Cubic MgLa2Ag from first principles

MgLa2Ag was built from MgY2Ag (Fm-3m) by replacing Y by La.

The geometry is from r2SCAN (our DFT code, 500 eV cutoff) under symmetry constraints. Values from the hybrid HSE06 (our DFT code) follow a separate relaxation.

Computing times, on virtual CPUs of a shared AMD EPYC server
Method | k-points | One run
r2SCAN (our DFT code) | 9×9×9 | 22 s on 1 CPU
r2SCAN+SOC (our DFT code) | 9×9×9 | 44 s on 1 CPU
OFR2 (VASP) | 9×9×9 | not given
HSE06 (our DFT code) | 7×7×7 | 31 s on 4 CPUs
One run is the wall time to compute the 4-atom cell from scratch, at fixed geometry with those k-points, plus any analysis of its bands, orbitals and charges, which differs between methods.

The plasma energy is the unscreened one, from the bands' slopes on the Fermi surface, which was sampled on a fine grid of its own, and not on the k-mesh. It is not the plasmon's energy, which is shifted by transitions between bands. Among metals that have been measured, Drude fits to optical data mostly come within 10% of such values for simple and noble metals. They are up to about 40% lower for transition metals and their compounds, and lower still for strongly correlated ones. The product ρλ of resistivity and mean free path follows from the Fermi surface alone, which was sampled on a fine grid of its own, and not on the k-mesh. It assumes one mean free path λ for all electrons, and gives neither ρ nor λ by itself. The smaller it is, the less resistivity a thin film's or wire's surfaces add. As a guide to real films it is rough: among metals that have been measured, fits to resistivity against thickness match it for some, and are larger for most, at times tenfold. HSE06 tends to make a metal's bands too wide and its moments too large, so a GGA is often nearer to measurement.

data_MgLa2Ag
_symmetry_space_group_name_H-M 'Fm-3m'
_symmetry_Int_Tables_number 225
_cell_length_a 7.804
_cell_length_b 7.804
_cell_length_c 7.804
_cell_angle_alpha 90
_cell_angle_beta 90
_cell_angle_gamma 90
loop_
_atom_site_label
_atom_site_fract_x
_atom_site_fract_y
_atom_site_fract_z
Mg1 0 0 0
La1 0.25 0.25 0.25
Ag1 0 0 0.5

Property | Method and value
Formation energy (eV/atom) | r2SCAN gives −0.130, HSE06 gives −0.163
Volume per atom (Å³) | r2SCAN gives 29.70, HSE06 gives 30.13
Drude plasma energy (mean over directions), in eV | r2SCAN gives 4.05
Resistivity times mean free path, ρλ (mean over directions), in 10⁻¹⁶ Ω m² | r2SCAN gives 13.7

It has no band gap in r2SCAN, and the states at the Fermi level are mainly La d. It has none in HSE06 either.

At 0 K, PBEsol in our DFT code finds an imaginary vibration in a supercell of 32 atoms, which may only come from too few k-points, though HSE06 finds no imaginary vibration at the zone centre.